Relaxed structures: AgSnInSe3

Films of AgSnInSe3 were cut with (010) or (110) faces. Each has the bulk's composition, and bare surfaces. Indices refer to the conventional cell of the ordered crystal (Cmcm). The in-plane lattice was held at the bulk's, and all atoms relaxed.

AgSnInSe3 (Cmcm), relaxed in PBEsol:
{"group": "Cmcm", "cell": {"a": 3.931, "b": 13.454, "c": 10.949}, "sites": [["Ag", "4c", 0, 0.3476, 0.75], ["In", "4a", 0, 0, 0], ["Se", "4c", 0, 0.0395, 0.75], ["Se", "8f", 0, 0.3611, 0.5191], ["Sn", "4c", 0, 0.3155, 0.25]]}

AgSnInSe3 (Cmcm), relaxed in r2SCAN+rVV10:
{"group": "Cmcm", "cell": {"a": 3.924, "b": 13.797, "c": 10.975}, "sites": [["Ag", "4c", 0, 0.343, 0.75], ["In", "4a", 0, 0, 0], ["Se", "4c", 0, 0.041, 0.75], ["Se", "8f", 0, 0.3643, 0.5191], ["Sn", "4c", 0, 0.3194, 0.25]]}

AgSnInSe3 (Cmcm), relaxed in HSE06:
{"group": "Cmcm", "cell": {"a": 3.939, "b": 14.678, "c": 10.899}, "sites": [["Ag", "4c", 0, 0.3381, 0.75], ["In", "4a", 0, 0, 0], ["Se", "4c", 0, 0.0478, 0.75], ["Se", "8f", 0, 0.3728, 0.5214], ["Sn", "4c", 0, 0.3246, 0.25]]}

The (010) surface of AgSnInSe3 (Cmcm), 13.4 Å film, relaxed in r2SCAN:
24
Lattice="10.951 0 0 0 3.9492 0 0 0 24.6576" pbc="T T F"
Sn 2.738 0 6.218
Ag 8.213 0 6.758
Se 5.714 0 6.871
Se 10.713 0 6.871
Se 2.738 1.975 8.092
In 0.003 1.975 8.75
In 5.472 1.975 8.75
Se 8.213 1.975 9.413
Se 0.233 0 10.627
Se 5.242 0 10.627
Ag 2.738 0 11.084
Sn 8.213 0 11.322
Sn 2.738 1.975 13.336
Ag 8.213 1.975 13.574
Se 5.709 1.975 14.03
Se 10.718 1.975 14.03
Se 2.738 0 15.244
In 5.479 0 15.908
In 10.948 0 15.908
Se 8.213 0 16.566
Se 0.238 1.975 17.786
Se 5.238 1.975 17.786
Ag 2.738 1.975 17.899
Sn 8.213 1.975 18.44

The (010) surface of AgSnInSe3 (Cmcm), 13.4 Å film, relaxed in PBEsol:
24
Lattice="10.949 0 0 0 3.931 0 0 0 24.6576" pbc="T T F"
Sn 2.737 0 6.52
Se 5.709 0 7.05
Se 10.714 0 7.05
Ag 8.212 0 7.203
Se 2.737 1.965 8.416
In 5.482 1.965 8.922
In 10.941 1.965 8.922
Se 8.212 1.965 9.509
Se 0.214 0 10.801
Se 5.261 0 10.801
Ag 2.737 0 11.049
Sn 8.212 0 11.466
Sn 2.737 1.965 13.192
Ag 8.212 1.965 13.609
Se 5.688 1.965 13.857
Se 10.736 1.965 13.857
Se 2.737 0 15.149
In 0.008 0 15.736
In 5.467 0 15.736
Se 8.212 0 16.241
Ag 2.737 1.965 17.455
Se 0.235 1.965 17.608
Se 5.24 1.965 17.608
Sn 8.212 1.965 18.137

The (010) surface of AgSnInSe3 (Cmcm), 13.4 Å film, relaxed in r2SCAN+rVV10:
24
Lattice="10.9755 0 0 0 3.9238 0 0 0 24.6576" pbc="T T F"
Sn 2.744 0 6.382
Se 5.72 0 6.966
Ag 8.232 0 6.961
Se 10.743 0 6.966
Se 2.744 1.962 8.273
In 5.493 1.962 8.846
In 10.97 1.962 8.846
Se 8.232 1.962 9.465
Se 0.215 0 10.724
Se 5.273 0 10.724
Ag 2.744 0 11.058
Sn 8.232 0 11.389
Sn 2.744 1.962 13.268
Ag 8.232 1.962 13.599
Se 5.702 1.962 13.934
Se 10.761 1.962 13.934
Se 2.744 0 15.193
In 0.005 0 15.812
In 5.483 0 15.812
Se 8.232 0 16.385
Se 0.232 1.962 17.692
Ag 2.744 1.962 17.697
Se 5.255 1.962 17.692
Sn 8.232 1.962 18.276

The (010) surface of AgSnInSe3 (Cmcm), 13.4 Å film, relaxed in HSE06:
24
Lattice="10.8967 0 0 0 3.9396 0 0 0 24.6576" pbc="T T F"
Sn 2.724 0 6.07
Ag 8.173 0 6.508
Se 5.685 0 6.778
Se 10.66 0 6.778
Se 2.724 1.97 7.933
In 0.006 1.97 8.651
In 5.442 1.97 8.651
Se 8.173 1.97 9.364
Se 0.235 0 10.52
Se 5.213 0 10.52
Ag 2.724 0 11.046
Sn 8.173 0 11.239
Sn 2.724 1.97 13.419
Ag 8.173 1.97 13.612
Se 5.683 1.97 14.138
Se 10.662 1.97 14.138
Se 2.724 0 15.293
In 5.455 0 16.006
In 10.89 0 16.006
Se 8.173 0 16.724
Se 0.237 1.97 17.88
Se 5.211 1.97 17.88
Ag 2.724 1.97 18.15
Sn 8.173 1.97 18.587

The (110) surface of AgSnInSe3 (Cmcm), 11.3 Å film, relaxed in r2SCAN:
36
Lattice="10.951 0 0 0 7.3969 0 0 0 23.2641" pbc="T T F"
Se 0.14 0.681 6.218
Se 5.335 0.681 6.218
Ag 2.738 1.021 6.583
Sn 8.213 1.537 6.715
Se 2.738 5.464 7.545
In 0.114 6.324 8.067
In 5.361 6.324 8.067
Se 8.213 6.683 8.103
Sn 2.738 3.178 8.873
Ag 8.213 3.422 8.994
Se 5.717 3.873 9.062
Se 10.709 3.873 9.062
Ag 2.738 0.36 9.518
Se 0.277 0.072 10.453
Se 5.198 0.072 10.453
Sn 8.213 0.701 10.454
Se 2.738 4.345 11.383
In 0 5.057 11.632
In 5.476 5.057 11.632
Se 8.213 5.77 11.881
Sn 2.738 2.016 12.81
Se 5.753 2.645 12.811
Se 10.674 2.645 12.811
Ag 8.213 2.357 13.746
Se 0.242 6.241 14.202
Se 5.234 6.241 14.202
Ag 2.738 6.692 14.27
Sn 8.213 6.936 14.391
Se 2.738 3.431 15.161
In 5.59 3.79 15.197
In 10.837 3.79 15.197
Se 8.213 4.65 15.719
Sn 2.738 1.18 16.549
Ag 8.213 1.696 16.682
Se 5.616 2.036 17.046
Se 10.811 2.036 17.046

The (110) surface of AgSnInSe3 (Cmcm), 11.3 Å film, relaxed in PBEsol:
36
Lattice="10.949 0 0 0 7.0086 0 0 0 23.2641" pbc="T T F"
Se 0.163 0.78 6.217
Se 5.312 0.78 6.217
Ag 2.737 1.024 6.637
Sn 8.212 1.625 6.773
Se 2.737 5.219 7.517
In 0.099 6.06 8.075
In 5.375 6.06 8.075
Se 8.212 6.367 8.147
Sn 2.737 2.917 8.869
Ag 8.212 3.375 9.076
Se 5.705 3.618 9.071
Se 10.718 3.618 9.071
Ag 2.737 0.129 9.522
Se 0.272 0.191 10.458
Se 5.203 0.191 10.458
Sn 8.212 0.784 10.519
Se 2.737 4.161 11.364
In 0 4.792 11.632
In 5.475 4.792 11.632
Se 8.212 5.422 11.9
Sn 2.737 1.79 12.745
Se 5.746 2.383 12.806
Se 10.677 2.383 12.806
Ag 8.212 2.445 13.742
Se 0.231 5.965 14.193
Se 5.244 5.965 14.193
Ag 2.737 6.208 14.189
Sn 8.212 6.666 14.395
Se 2.737 3.216 15.117
In 5.574 3.523 15.189
In 10.85 3.523 15.189
Se 8.212 4.364 15.747
Sn 2.737 0.949 16.491
Ag 8.212 1.55 16.627
Se 5.637 1.795 17.047
Se 10.786 1.795 17.047

The (110) surface of AgSnInSe3 (Cmcm), 11.3 Å film, relaxed in r2SCAN+rVV10:
36
Lattice="10.9755 0 0 0 7.1729 0 0 0 23.2641" pbc="T T F"
Se 0.143 0.745 6.232
Se 5.345 0.745 6.232
Ag 2.744 1.066 6.654
Sn 8.232 1.599 6.753
Se 2.744 5.328 7.551
In 0.1 6.159 8.066
In 5.388 6.159 8.066
Se 8.232 6.503 8.12
Sn 2.744 3.057 8.893
Ag 8.232 3.378 9.098
Se 5.718 3.717 9.072
Se 10.745 3.717 9.072
Ag 2.744 0.268 9.583
Se 0.254 0.127 10.449
Se 5.234 0.127 10.449
Sn 8.232 0.719 10.491
Se 2.744 4.271 11.391
In 0 4.904 11.632
In 5.488 4.904 11.632
Se 8.232 5.537 11.873
Sn 2.744 1.915 12.773
Se 5.741 2.508 12.816
Se 10.722 2.508 12.816
Ag 8.232 2.367 13.682
Se 0.23 6.091 14.192
Se 5.258 6.091 14.192
Ag 2.744 6.43 14.166
Sn 8.232 6.751 14.371
Se 2.744 3.305 15.145
In 5.588 3.649 15.198
In 10.875 3.649 15.198
Se 8.232 4.48 15.714
Sn 2.744 1.036 16.511
Ag 8.232 1.569 16.61
Se 5.631 1.889 17.032
Se 10.832 1.889 17.032
